Crystal record: Cu4SnSiO8 (P2/m)

Cu4SnSiO8 was modelled from Zn4SnSiO8 (P2/m; itself made from Cd2SnO4 by substitution) by replacing Zn by Cu.

How was it computed?
GPAW relaxed the cell in PBE, with GPAW's PBE PAW data sets, plane waves to 800 eV, Gaussian smearing of 0.02 eV. A copy was also relaxed with the machine-learned potential MACE-MPA-0.

Computing times, on virtual CPUs of a shared server
Method | k-points | Work | Runs | Total CPU time
PBE (GPAW) | 6×10×3 | 5 cells of 14 atoms, relaxed | 35 | 12 h
MACE-MPA-0 | n/a | 5 cells of 14 atoms, relaxed, some with phonons and elastic constants | 250 | 3.4 min
This crystal was computed as one of a series. A total includes any relaxation, mostly from another method's geometry, and further runs for band edges, spin states, other properties or references, whose cells and meshes can differ.

A machine-learned potential finds that this structure, once disturbed, distorts and gains at least 6 meV per atom. The density of states is a broadened average over interpolated bands, and can be 20% or more from the value at the Fermi level itself.

Where are the atoms?
The crystal is monoclinic (P2/m). Its primitive cell in extended XYZ format, in Å:
14
Lattice="5.1784 0 -0.2595 0 2.935 0 -0.4827 0 9.8711" pbc="T T T"
O 0.502 0 7.903
O 4.194 0 1.709
O 3.537 0 6.13
O 1.159 0 3.481
O 1.503 1.468 5.64
O 3.192 1.468 3.972
O 1.27 1.468 0.62
O 3.426 1.468 8.992
Si 2.348 0 4.806
Cu -0.019 1.468 2.973
Cu 4.715 1.468 6.638
Cu 2.158 1.468 7.525
Cu 2.538 1.468 2.087
Sn 0 0 0

What does the calculation predict?
Property | Method and value
Formation energy (eV/atom) | PBE gives −1.021, MACE-MPA-0 gives −1.215
Volume per atom (Å³) | PBE gives 10.69, MACE-MPA-0 gives 10.65
Density of states within 0.4 eV of E_F (states/eV per atom) | PBE gives 0.55

It has no band gap in PBE, and the states at the Fermi level are mainly Cu d and O p.

What is known of its stability?
At 0 K, MACE-MPA-0 finds it unstable against strain.